Crystal record: ZrPt2Ag (I4/mmm)

This crystal was derived from HfPt2Ag (I4/mmm) by replacing Hf by Zr.

Method
r2SCAN: meta-GGA DFT (our DFT code), gave the structure
HSE06: hybrid DFT (our DFT code), relaxed for itself

Computing times, on virtual CPUs of a shared AMD EPYC server
Method | k-points | One run
r2SCAN (our DFT code) | 14×14×14 | 70 s on 1 CPU
LAK (VASP) | 14×14×14 | not given
HSE06 (our DFT code) | 11×11×11 | 34 s on 8 CPUs
HSEsol (our DFT code) | 11×11×11 | 36 s on 8 CPUs
One run is the wall time to compute the 4-atom cell from scratch, at fixed geometry with those k-points, plus any analysis of its bands, orbitals and charges, which differs between methods.

The plasma energy is the unscreened one, from the bands' slopes on the Fermi surface, which was sampled on a fine grid of its own, and not on the k-mesh. It is not the plasmon's energy, which is shifted by transitions between bands. Among metals that have been measured, Drude fits to optical data mostly come within 10% of such values for simple and noble metals. They are up to about 40% lower for transition metals and their compounds, and lower still for strongly correlated ones. The mean over directions is a root mean square. Spin-orbit coupling can matter with Pt: in tests on metals with 5d elements, it lowered the plasma energy by 5% typically and 17% at most. The resistivity is only the part that phonons cause in a perfect, ordered crystal, by the Boltzmann equation with harmonic phonons and no thermal expansion. In tests, half of 74 compounds measured 1.1 to 2 times r2SCAN's value, or 1.2 to 2.1 times PBEsol's, in part from their defects. A quarter measured more, carbides often several times as much, and a few about a third less than was computed. Spin-orbit coupling is left out, and can matter with Pt: in tests with Ta, W, Re, Ir and Pt, leaving it out put the resistivity 4 to 36% low. The mean over directions is the inverse of the mean conductivity, and is near a polycrystal's value. HSE06 tends to make a metal's bands too wide and its moments too large, so a GGA is often nearer to measurement.

Structure
data_ZrPt2Ag
_symmetry_space_group_name_H-M 'I4/mmm'
_symmetry_Int_Tables_number 139
_cell_length_a 4.114
_cell_length_b 4.114
_cell_length_c 7.94
_cell_angle_alpha 90
_cell_angle_beta 90
_cell_angle_gamma 90
loop_
_atom_site_label
_atom_site_fract_x
_atom_site_fract_y
_atom_site_fract_z
Ag1 0 0 0.5
Zr1 0 0 0
Pt1 0 0.5 0.25

Properties
Method | Formation energy (eV/atom) | Volume per atom (Å³) | Resistivity from phonons at 300 K (mean over directions), in μΩ cm | Drude plasma energy (mean over directions), in eV
r2SCAN | −0.807 | 16.80 | 9.6 | 4.71
HSE06 | −0.870 | 16.70 | n/a | n/a

It has no band gap in r2SCAN. It has none in HSE06 or HSEsol either.

Stability
At 0 K, r2SCAN finds no imaginary vibration in a supercell of 500 atoms.